Orthorhombic BeCo2O3 from first principles

BeCo2O3 was built from BeZn2O3 (Imm2; itself made from ZnO by substitution) by replacing Zn by Co.

Method
The geometry is from PBE (VASP, 520 eV cutoff) under symmetry constraints. Values from the machine-learned potential MACE-MPA-0 follow a separate relaxation.

Computing times, on virtual CPUs of a shared server
Method | k-points | One run
PBE (VASP) | 11×11×11 | 5.2 min on 2 CPUs
MACE-MPA-0 | n/a | under 1 s on 1 CPU
One run is the wall time to compute the 6-atom cell from scratch, at fixed geometry with those k-points, plus any analysis of its bands, orbitals and charges, which differs between methods.

The density of states is a broadened average over interpolated bands, and can be 20% or more from the value at the Fermi level itself. PBE often misses the gap of magnetic compounds like this one. Bulk BeCo2O3 was computed with parallel spins. At its relaxed geometry under PBE, the lower of two antiparallel starts ends about 110 meV per magnetic atom lower, so the moment, gap and stability given are not the ground state's.

Properties
Formation energy (eV/atom): PBE gives −1.308
Spin moment per atom (μB): PBE gives 1.00
Volume per atom (Å³): PBE gives 9.73, MACE-MPA-0 gives 10.35
Bulk modulus (GPa): MACE-MPA-0 gives 127
Density of states at E_F (states/eV per atom): PBE gives 0.78

It has no band gap in PBE, and the states at the Fermi level are mainly Co d.

Stability
At 0 K, MACE-MPA-0 finds no imaginary vibration in a supercell of 48 atoms.

Structure
The crystal is orthorhombic (Imm2). Its primitive cell in JSON:
{"lattice_angstrom": [[-2.8513, 0.0, 0.0], [0.0, 0.0, -4.4688], [1.4257, -4.5827, -2.2344]], "species": ["Be", "O", "O", "O", "Co", "Co"], "fractional": [[0.0, 0.9987, 0.0], [0.1465, 0.0661, 0.293], [0.8535, 0.3591, 0.707], [0.5, 0.7974, 0.0], [0.3337, 0.6806, 0.6675], [0.6663, 0.348, 0.3325]]}